Relaxed structures: SrSe

In SrSe, every Se atom was replaced by S or Te. Each began in the structure of SrSe, and the atoms and the lattice relaxed within its symmetry.

SrS (Fm-3m), held on the lattice of SrSe, relaxed in r2SCAN (VASP):
{"group": "Fm-3m", "cell": {"a": 6.281}, "sites": [["S", "4b", 0, 0, 0.5], ["Sr", "4a", 0, 0, 0]]}
